Crystal record: SrPtSbAs (Amm2)

This crystal was derived from BaPtAs2 (Cmcm) by replacing Ba by Sr, then replacing 50% of the As by Sb in an ordered pattern.

Structure relaxed by r2SCAN in the program VASP. Relaxed separately: PBEsol (VASP) and the machine-learned potential PET-OMat-S.

Computing times, on virtual CPUs of a shared AMD EPYC server
Method | k-points | One run
r2SCAN (VASP) | 9×9×8 | not given
r2SCAN (GPAW) | 9×9×8 | 19 min on 8 CPUs
PBEsol (VASP) | 9×9×8 | not given
PET-OMat-S | n/a | under 1 s on 1 CPU
One run is the wall time to compute the 8-atom cell from scratch, at fixed geometry with those k-points, plus any analysis of its bands, orbitals and charges, which differs between methods.

The density of states is a broadened average over interpolated bands, and can be 20% or more from the value at the Fermi level itself.

The crystal is orthorhombic (Amm2). Its primitive cell in fractional coordinates:
a, b, c = 9.02, 9.02, 4.917 Å; α, β, γ = 90°, 90°, 150.61°
Sb 0.5353 0.4647 0.25
Sb 0.7457 0.2543 0.75
As 0.4626 0.5374 0.75
As 0.2565 0.7435 0.25
Sr 0.8909 0.1091 0.25
Sr 0.1024 0.8976 0.75
Pt 0.6871 0.3129 0.25
Pt 0.3195 0.6805 0.75

Method | Formation energy (eV/atom) | Volume per atom (Å³) | Bulk modulus (GPa) | Density of states within 0.4 eV of E_F (states/eV per atom)
r2SCAN | −0.867 | 24.54 | n/a | 0.35
PBEsol | −0.778 | 23.96 | n/a | 0.36
PET-OMat-S | −0.757 | 25.10 | 66 | n/a

It has no band gap in r2SCAN.

At 0 K, PET-OMat-S finds no imaginary vibration in a supercell of 16 atoms.